Relaxed structures: Sc2Pd

In Sc2Pd, one Sc atom in 16 (14-fold site) was replaced by Mg, Lu or Hf. All runs used one cell of 24 atoms, in which the atoms and the lattice relaxed.

Sc2Pd (Fd-3m), relaxed in r2SCAN (our DFT code):
{"group": "Fd-3m", "origin": 2, "cell": {"a": 12.446}, "sites": [["Pd", "32e", 0.0353, 0.0353, 0.2147], ["Sc", "16c", 0, 0, 0], ["Sc", "48f", 0.0592, 0.375, 0.875]]}

Sc2Pd (Fd-3m), relaxed in PBEsol (our DFT code):
{"group": "Fd-3m", "origin": 2, "cell": {"a": 12.316}, "sites": [["Pd", "32e", 0.0355, 0.0355, 0.2145], ["Sc", "16c", 0, 0, 0], ["Sc", "48f", 0.0595, 0.375, 0.875]]}

Sc2Pd (Fd-3m), relaxed in vdW-DF3-opt1 (Quantum ESPRESSO):
{"group": "Fd-3m", "origin": 2, "cell": {"a": 12.32}, "sites": [["Pd", "32e", 0.0347, 0.0347, 0.2153], ["Sc", "16c", 0, 0, 0], ["Sc", "48f", 0.0592, 0.375, 0.875]]}

Sc2Pd (Fd-3m), relaxed in r2SCAN+SOC (our DFT code):
{"group": "Fd-3m", "origin": 2, "cell": {"a": 12.444}, "sites": [["Pd", "32e", 0.0354, 0.0354, 0.2146], ["Sc", "16c", 0, 0, 0], ["Sc", "48f", 0.0591, 0.375, 0.875]]}

Mg substituting for Sc (14-fold site) in Sc2Pd (Fd-3m), 1 in 16, relaxed in r2SCAN (our DFT code):
{"group": "Imm2", "cell": {"a": 8.745, "b": 8.835, "c": 12.424}, "sites": [["Mg", "2b", 0, 0.5, 0.5645], ["Pd", "4c", 0.1782, 0.5, 0.3372], ["Pd", "4c", 0.1801, 0, 0.4103], ["Pd", "4d", 0, 0.1732, 0.5919], ["Pd", "4d", 0, 0.3176, 0.1612], ["Sc", "2a", 0, 0, 0.185], ["Sc", "2a", 0, 0, 0.8146], ["Sc", "2b", 0, 0.5, 0.9346], ["Sc", "4c", 0.247, 0.5, 0.1254], ["Sc", "4d", 0, 0.2506, 0.3779], ["Sc", "8e", 0.1825, 0.3171, 0.7486], ["Sc", "8e", 0.186, 0.1823, 0.9997]]}

Mg substituting for Sc (14-fold site) in Sc2Pd (Fd-3m), 1 in 16, relaxed in PBEsol (our DFT code):
{"group": "Imm2", "cell": {"a": 8.665, "b": 8.746, "c": 12.288}, "sites": [["Mg", "2b", 0, 0.5, 0.4358], ["Pd", "4c", 0.1773, 0.5, 0.6625], ["Pd", "4c", 0.1797, 0, 0.5896], ["Pd", "4d", 0, 0.1722, 0.4084], ["Pd", "4d", 0, 0.3175, 0.8385], ["Sc", "2a", 0, 0, 0.186], ["Sc", "2a", 0, 0, 0.8153], ["Sc", "2b", 0, 0.5, 0.0655], ["Sc", "4c", 0.2463, 0.5, 0.8748], ["Sc", "4d", 0, 0.2501, 0.6223], ["Sc", "8e", 0.1829, 0.3163, 0.251], ["Sc", "8e", 0.1858, 0.1829, 0.0004]]}

Mg substituting for Sc (14-fold site) in Sc2Pd (Fd-3m), 1 in 16, relaxed in r2SCAN+SOC (our DFT code):
{"group": "Imm2", "cell": {"a": 8.743, "b": 8.831, "c": 12.423}, "sites": [["Mg", "2b", 0, 0.5, 0.5644], ["Pd", "4c", 0.1783, 0.5, 0.3373], ["Pd", "4c", 0.18, 0, 0.4104], ["Pd", "4d", 0, 0.1735, 0.5918], ["Pd", "4d", 0, 0.3178, 0.1612], ["Sc", "2a", 0, 0, 0.1848], ["Sc", "2a", 0, 0, 0.8147], ["Sc", "2b", 0, 0.5, 0.9348], ["Sc", "4c", 0.2474, 0.5, 0.1255], ["Sc", "4d", 0, 0.2508, 0.3777], ["Sc", "8e", 0.1824, 0.3171, 0.7486], ["Sc", "8e", 0.186, 0.1823, 0.9998]]}

Mg substituting for Sc (14-fold site) in Sc2Pd (Fd-3m), 1 in 16, relaxed in HSE06 (our DFT code):
{"group": "Imm2", "cell": {"a": 8.801, "b": 8.818, "c": 12.432}, "sites": [["Mg", "2b", 0, 0.5, 0.9354], ["Pd", "4c", 0.1738, 0, 0.4099], ["Pd", "4c", 0.1781, 0.5, 0.3391], ["Pd", "4d", 0, 0.1786, 0.59], ["Pd", "4d", 0, 0.3211, 0.1629], ["Sc", "2a", 0, 0, 0.1827], ["Sc", "2a", 0, 0, 0.8155], ["Sc", "2b", 0, 0.5, 0.5645], ["Sc", "4c", 0.2489, 0.5, 0.1239], ["Sc", "4d", 0, 0.2514, 0.3743], ["Sc", "8e", 0.1812, 0.318, 0.751], ["Sc", "8e", 0.182, 0.1852, 0.9994]]}

Lu substituting for Sc (14-fold site) in Sc2Pd (Fd-3m), 1 in 16, relaxed in r2SCAN (our DFT code):
{"group": "Imm2", "cell": {"a": 8.833, "b": 8.833, "c": 12.45}, "sites": [["Lu", "2b", 0, 0.5, 0.9382], ["Pd", "4c", 0.1731, 0, 0.4083], ["Pd", "4c", 0.1827, 0.5, 0.3386], ["Pd", "4d", 0, 0.1846, 0.5881], ["Pd", "4d", 0, 0.3251, 0.1584], ["Sc", "2a", 0, 0, 0.1857], ["Sc", "2a", 0, 0, 0.8187], ["Sc", "2b", 0, 0.5, 0.5674], ["Sc", "4c", 0.2421, 0, 0.6253], ["Sc", "4d", 0, 0.2555, 0.3736], ["Sc", "8e", 0.1848, 0.315, 0.75], ["Sc", "8e", 0.1852, 0.1824, 0.0013]]}

Lu substituting for Sc (14-fold site) in Sc2Pd (Fd-3m), 1 in 16, relaxed in PBEsol (our DFT code):
{"group": "Imm2", "cell": {"a": 8.739, "b": 8.742, "c": 12.319}, "sites": [["Lu", "2b", 0, 0.5, 0.9378], ["Pd", "4c", 0.173, 0, 0.4089], ["Pd", "4c", 0.1819, 0.5, 0.3388], ["Pd", "4d", 0, 0.1833, 0.5882], ["Pd", "4d", 0, 0.3246, 0.159], ["Sc", "2a", 0, 0, 0.1858], ["Sc", "2a", 0, 0, 0.8177], ["Sc", "2b", 0, 0.5, 0.5668], ["Sc", "4c", 0.2433, 0, 0.6253], ["Sc", "4d", 0, 0.2548, 0.3737], ["Sc", "8e", 0.1852, 0.3147, 0.7499], ["Sc", "8e", 0.1854, 0.1829, 0.0011]]}

Lu substituting for Sc (14-fold site) in Sc2Pd (Fd-3m), 1 in 16, relaxed in r2SCAN+SOC (our DFT code):
{"group": "Imm2", "cell": {"a": 8.831, "b": 8.832, "c": 12.442}, "sites": [["Lu", "2b", 0, 0.5, 0.9382], ["Pd", "4c", 0.1735, 0, 0.4085], ["Pd", "4c", 0.1821, 0.5, 0.3387], ["Pd", "4d", 0, 0.1842, 0.5882], ["Pd", "4d", 0, 0.3251, 0.1586], ["Sc", "2a", 0, 0, 0.1855], ["Sc", "2a", 0, 0, 0.8185], ["Sc", "2b", 0, 0.5, 0.5671], ["Sc", "4c", 0.2425, 0, 0.6254], ["Sc", "4d", 0, 0.2549, 0.3736], ["Sc", "8e", 0.1847, 0.3151, 0.75], ["Sc", "8e", 0.1851, 0.1825, 0.0012]]}

Lu substituting for Sc (14-fold site) in Sc2Pd (Fd-3m), 1 in 16, relaxed in HSE06 (our DFT code):
{"group": "Imm2", "cell": {"a": 8.849, "b": 8.851, "c": 12.479}, "sites": [["Lu", "2b", 0, 0.5, 0.5628], ["Pd", "4c", 0.1761, 0.5, 0.3402], ["Pd", "4c", 0.1825, 0, 0.412], ["Pd", "4d", 0, 0.1737, 0.5914], ["Pd", "4d", 0, 0.3187, 0.1606], ["Sc", "2a", 0, 0, 0.1809], ["Sc", "2a", 0, 0, 0.8149], ["Sc", "2b", 0, 0.5, 0.9335], ["Sc", "4c", 0.2459, 0.5, 0.126], ["Sc", "4d", 0, 0.2438, 0.3739], ["Sc", "8e", 0.1817, 0.1845, 0.9989], ["Sc", "8e", 0.1845, 0.3159, 0.751]]}

Hf substituting for Sc (14-fold site) in Sc2Pd (Fd-3m), 1 in 16, relaxed in r2SCAN (our DFT code) (doubtful):
{"group": "Imm2", "cell": {"a": 8.78, "b": 8.814, "c": 12.433}, "sites": [["Hf", "2b", 0, 0.5, 0.9336], ["Pd", "4c", 0.1774, 0.5, 0.3408], ["Pd", "4c", 0.1855, 0, 0.4112], ["Pd", "4d", 0, 0.176, 0.591], ["Pd", "4d", 0, 0.3177, 0.1601], ["Sc", "2a", 0, 0, 0.1846], ["Sc", "2a", 0, 0, 0.8137], ["Sc", "2b", 0, 0.5, 0.5638], ["Sc", "4c", 0.2454, 0.5, 0.1253], ["Sc", "4d", 0, 0.2464, 0.3758], ["Sc", "8e", 0.1836, 0.1847, 0.9994], ["Sc", "8e", 0.1836, 0.316, 0.7496]]}

Hf substituting for Sc (14-fold site) in Sc2Pd (Fd-3m), 1 in 16, relaxed in PBEsol (our DFT code):
{"group": "Imm2", "cell": {"a": 8.702, "b": 8.703, "c": 12.308}, "sites": [["Hf", "2b", 0, 0.5, 0.565], ["Pd", "4c", 0.1781, 0, 0.4087], ["Pd", "4c", 0.1817, 0.5, 0.3405], ["Pd", "4d", 0, 0.1856, 0.5899], ["Pd", "4d", 0, 0.3207, 0.1592], ["Sc", "2a", 0, 0, 0.1861], ["Sc", "2a", 0, 0, 0.8149], ["Sc", "2b", 0, 0.5, 0.9362], ["Sc", "4c", 0.2475, 0, 0.6243], ["Sc", "4d", 0, 0.2528, 0.3749], ["Sc", "8e", 0.1844, 0.3158, 0.7504], ["Sc", "8e", 0.1853, 0.1842, 0.0003]]}

Hf substituting for Sc (14-fold site) in Sc2Pd (Fd-3m), 1 in 16, relaxed in vdW-DF3-opt1 (Quantum ESPRESSO):
{"group": "Imm2", "cell": {"a": 8.699, "b": 8.711, "c": 12.312}, "sites": [["Hf", "2b", 0, 0.5, 0.566], ["Pd", "4c", 0.1793, 0, 0.4076], ["Pd", "4c", 0.1846, 0.5, 0.3409], ["Pd", "4d", 0, 0.1862, 0.5912], ["Pd", "4d", 0, 0.3184, 0.1581], ["Sc", "2a", 0, 0, 0.1865], ["Sc", "2a", 0, 0, 0.8148], ["Sc", "2b", 0, 0.5, 0.9353], ["Sc", "4c", 0.2482, 0, 0.6238], ["Sc", "4d", 0, 0.2539, 0.3753], ["Sc", "8e", 0.1846, 0.3155, 0.7505], ["Sc", "8e", 0.1851, 0.1838, 0.0003]]}

Hf substituting for Sc (14-fold site) in Sc2Pd (Fd-3m), 1 in 16, relaxed in r2SCAN+SOC (our DFT code):
{"group": "Imm2", "cell": {"a": 8.777, "b": 8.805, "c": 12.441}, "sites": [["Hf", "2b", 0, 0.5, 0.9336], ["Pd", "4c", 0.177, 0.5, 0.341], ["Pd", "4c", 0.1859, 0, 0.4118], ["Pd", "4d", 0, 0.1755, 0.5911], ["Pd", "4d", 0, 0.317, 0.1602], ["Sc", "2a", 0, 0, 0.1841], ["Sc", "2a", 0, 0, 0.8134], ["Sc", "2b", 0, 0.5, 0.5636], ["Sc", "4c", 0.2449, 0.5, 0.1255], ["Sc", "4d", 0, 0.246, 0.3758], ["Sc", "8e", 0.1836, 0.3161, 0.7494], ["Sc", "8e", 0.1836, 0.1847, 0.9992]]}
